TaNb3Ru5Co (Cm)

TaNb3Ru5Co was built from Nb4Ru5Co (C2/m) by replacing 25% of the Nb by Ta in an ordered pattern.

We optimised the atoms and lattice with plane-wave r2SCAN in our DFT code, keeping the symmetry. We then ran the hybrid HSE06 (our DFT code) on the result. For comparison we relaxed it with PBEsol (our DFT code) and the machine-learned potential PET-OMat-S.

Computing times, on virtual CPUs of a shared AMD EPYC server
Method | k-points | One run
r2SCAN (our DFT code) | 7×7×6 | 2.9 min on 1 CPU
r2SCAN (VASP) | 7×7×6 | not given
PBEsol (our DFT code) | 7×7×6 | 93 s on 1 CPU
r2SCAN (our DFT code, second run) | 7×7×6 | 3.4 min on 2 CPUs
HSE06 (our DFT code) | 7×7×6 | 2.2 min on 8 CPUs
PET-OMat-S | n/a | under 1 s on 1 CPU
One run is the wall time to compute the 10-atom cell from scratch, at fixed geometry with those k-points, plus any analysis of its bands, orbitals and charges, which differs between methods.

The properties listed below are for a state with no moment on Co. HSE06 tends to make a metal's bands too wide and its moments too large, so a GGA is often nearer to measurement. The density of states is a broadened average over interpolated bands, and can be 20% or more from the value at the Fermi level itself.

The crystal is monoclinic, Cm (No. 8), with a = 14.230 Å, b = 4.199 Å, c = 5.364 Å, β = 110.2°. Its sites are Co 2a (0.9996, 0, 0.000); Ta 2a (0.8051, 0, 0.871); Nb 2a (0.1941, 0, 0.128), 2a (0.5823, 0, 0.341), 2a (0.4174, 0, 0.659); Ru 2a (0.0001, 0, 0.499), 2a (0.7959, 0, 0.377), 2a (0.2049, 0, 0.624), 2a (0.6137, 0, 0.860), 2a (0.3868, 0, 0.141).

Property | Method and value
Formation energy (eV/atom) | r2SCAN gives −0.256, PBEsol gives −0.226, PET-OMat-S gives −0.205
Volume per atom (Å³) | r2SCAN gives 15.04, PBEsol gives 14.78, PET-OMat-S gives 15.35
Bulk modulus (GPa) | PET-OMat-S gives 237
Density of states within 0.4 eV of E_F (states/eV per atom) | r2SCAN gives 0.59, HSE06 gives 0.32, PBEsol gives 0.66

It has no band gap in r2SCAN. It has none in HSE06 either.

At 0 K, PET-OMat-S finds no imaginary vibration in a supercell of 80 atoms.